Magnetic moments of Lu2Gd2C7 (P21/c)

The starting structure is that of Lu4C7 (P21/c), with the Lu on one of its sites replaced by Gd.

VASP relaxed the atoms and the lattice in PBE+U, with PBE PAW potentials (C, Gd, Lu_3), a 520 eV cutoff, Gaussian smearing of 0.1 eV, U = 6 eV on Gd f and 8×2×4 k-points along the computed cell's own vectors. The spins are collinear and spin–orbit coupling is left out, so no moment has an orbital part. An atom's moment is the part within a sphere round it, so the atoms' moments needn't add up to the cell's. In a test, a search of spin orders like the one below ended with antiparallel spins for three in four known antiferromagnets, and with parallel ones for seven in eight ferromagnets.

Computing times, on virtual CPUs of a shared server
Method | k-points | Work | Runs | Total CPU time
PBE+U (VASP) | 8×2×4 | 1 cell of 22 atoms, relaxed | 6 | 38 h
A total includes any relaxation, mostly from another method's geometry, and further runs for band edges, spin states, other properties or references, whose cells and meshes can differ.

The PBE+U formation energy is against the pure elements, each relaxed by the same method, and has no fitted corrections. In a test on known compounds, such values lay typically 0.05 eV per atom from measured enthalpies, and over 0.18 in one case of ten. It doesn't show whether the crystal is stable against other compounds.

Net spin moment of the 22-atom cell: PBE+U gives 0.00 μB
Formation energy: PBE+U gives −0.263 eV/atom
Volume: PBE+U gives 14.33 Å³ per atom

In PBE+U the state given has antiparallel spins that cancel, and no gap or one of under 0.1 eV. Its spins started with sizes of 7 μB on Gd. The crystal was first relaxed from a start with parallel spins, and two other patterns of signs were then tried at that geometry. The lower lay 1 meV per atom of Gd below the first state, so it was relaxed in its turn and is the one given. The first had parallel spins, with a net moment of 28.01 μB for this cell. So small a difference leaves the true order open. The relaxation kept the symmetry of the atoms and their starting spins. Any distortions of under 0.02 Å were then averaged out.

The crystal is monoclinic (P21/c). Its 22-atom cell in POSCAR format:
Lu2Gd2C7
1.0
3.6794 0 -0.0369
0 13.7267 0
-1.7607 0 6.2617
C Gd Lu
14 4 4
Direct
0 0.5 0.5
0 0 0
0.5362 0.2179 0.0506
0.4638 0.7179 0.4494
0.4638 0.7821 0.9494
0.5362 0.2821 0.5506
0.6273 0.8043 0.4623
0.3727 0.3043 0.0377
0.7286 0.604 0.9373
0.2714 0.104 0.5627
0.2714 0.396 0.0627
0.7286 0.896 0.4373
0.6273 0.6957 0.9623
0.3727 0.1957 0.5377
0.6375 0.0595 0.2621
0.3625 0.5595 0.2379
0.3625 0.9405 0.7379
0.6375 0.4405 0.7621
0.933 0.3427 0.3328
0.067 0.8427 0.1672
0.067 0.6573 0.6672
0.933 0.1573 0.8328

Spin moments in μB, in the same order of atoms:
PBE+U: 0.00 0.00 −0.01 −0.01 0.01 0.01 0.00 0.00 0.00 0.00 0.00 0.00 0.00 0.00 6.87 6.87 −6.87 −6.87 0.00 0.00 0.00 0.00